Crystal record: LiBeBi (P63mc)

LiBeBi was modelled from LiMgBi (P63mc) by replacing Mg by Be.

How was it computed?
The geometry is from r2SCAN (VASP, 520 eV cutoff) under symmetry constraints. Single-point runs followed with the hybrid HSE06 (VASP).

Computing times, on virtual CPUs of a shared Intel Xeon server
Method | k-points | One run
r2SCAN (VASP) | 6×6×4 | 64 s on 1 CPU
r2SCAN+D3(BJ) (VASP) | 6×6×4 | 81 s on 1 CPU
PBE0 (VASP) | 4×4×2 | 3.3 min on 1 CPU
HSE06 (VASP) | 4×4×2 | 3.4 min on 1 CPU
One run is the wall time to compute the 6-atom cell from scratch, at fixed geometry with those k-points, plus any analysis of its bands, orbitals and charges, which differs between methods.

Spin-orbit coupling is left out of the properties listed below, though the crystal holds Bi. For the thermal conductivity, force constants were fitted to randomly displaced supercells, with k-meshes of their own, for the phonons' Boltzmann equation with three-phonon, four-phonon and isotope scattering. The crystal is perfect, ordered and at its 0 K volume, and conduction and scattering by electrons are left out. With r2SCAN or PBEsol, half of about 90 measured crystals came within a fifth and nine in ten within a factor of 2, not counting the softest and most anharmonic, for which no value is given. Where no program gave Born charges under r2SCAN, PBEsol's were used, which in eleven tests changed a value by up to 4%. A learned potential lacks long-range dipole forces, and is typically 10 to 25% from DFT.

What does the calculation predict?
Property | r2SCAN | HSE06
Band gap (eV) | 0.95 | 1.07
Formation energy (eV/atom) | −0.140 | n/a
Volume per atom (Å³) | 18.45 | n/a
Mean lattice thermal conductivity at 300 K (W/(m K)) | 6.63 | n/a

In r2SCAN the gap is indirect; the valence edge is mainly Bi p. The machine-learned potential PET-OMAD-S+D3(BJ) disagrees on the mean lattice thermal conductivity at 300 K, giving 11.14 W/(m K). PBE0 typically makes a semiconductor's gap 0.5 eV too wide. The hybrid PBE0 in the program VASP disagrees on the band gap, giving 1.67 eV.

What is known of its stability?
At 0 K, PBEsol in the program VASP finds no imaginary vibration at the zone centre.

Where are the atoms?
data_LiBeBi
_symmetry_space_group_name_H-M 'P63mc'
_symmetry_Int_Tables_number 186
_cell_length_a 4.28
_cell_length_b 4.28
_cell_length_c 6.979
_cell_angle_alpha 90
_cell_angle_beta 90
_cell_angle_gamma 120
loop_
_atom_site_label
_atom_site_fract_x
_atom_site_fract_y
_atom_site_fract_z
Li1 0 0 0.0531
Be1 0.3333 0.6667 0.1969
Bi1 0.6667 0.3333 0.3148